Crystal record: NaLiTa2O6 (R32)

This crystal was modelled from KLiTa2O6 (R32; itself made from LiNbO3 by substitution) by replacing K by Na.

How was it computed?
Structure relaxed by PBEsol in the program VASP. Also run on that structure: the hybrid HSE06@PBE (GPAW). Relaxed separately: the machine-learned potential SevenNet-l3i5.

Computing times, on virtual CPUs of a shared server
Method | k-points | One run
PBEsol (VASP) | 6×6×6 | not given
HSE06@PBE (GPAW) | 3×3×3 | 2.2 min on 2 CPUs
SevenNet-l3i5 | n/a | 1.2 s on 1 CPU
One run is the wall time to compute the 10-atom cell from scratch, at fixed geometry with those k-points, plus any analysis of its bands, orbitals and charges, which differs between methods.

A machine-learned potential finds that this structure, once disturbed, distorts and gains at least 7 meV per atom. The HSE06@PBE k-mesh misses a band edge, which was reached by a step of 0.14 eV along the PBEsol bands. In PBEsol, the valence edge lies off the points of symmetry and was only roughly located, which at times puts the hole mass 10% or more off.

Where are the atoms?
data_NaLiTa2O6
_symmetry_space_group_name_H-M 'R32'
_symmetry_Int_Tables_number 155
_cell_length_a 5.358
_cell_length_b 5.358
_cell_length_c 13.63
_cell_angle_alpha 90
_cell_angle_beta 90
_cell_angle_gamma 120
loop_
_atom_site_label
_atom_site_fract_x
_atom_site_fract_y
_atom_site_fract_z
Li1 0 0 0
O1 0 0.4235 0.5
O2 0 0.6067 0
Na1 0 0 0.5
Ta1 0 0 0.251

Na has 3 O at 2.27 Å; Li has 3 O at 2.11 Å; Ta has 6 O at 1.97 to 1.99 Å.

What is known of its stability?
At 0 K, SevenNet-l3i5 finds it unstable, with imaginary vibration at the zone centre (down to 121i cm⁻¹).

What does the calculation predict?
Property | Method and value
Band gap (eV) | PBEsol gives 2.96, HSE06@PBE gives 4.88
Formation energy (eV/atom) | PBEsol gives −2.733, SevenNet-l3i5 gives −2.656
Volume per atom (Å³) | PBEsol gives 11.30, SevenNet-l3i5 gives 11.63
Bulk modulus (GPa) | SevenNet-l3i5 gives 134
Harmonic-mean hole mass (m_e) | PBEsol gives 2.35

In PBEsol the gap is indirect; the valence edge is mainly O p; the conduction edge is mainly Ta d.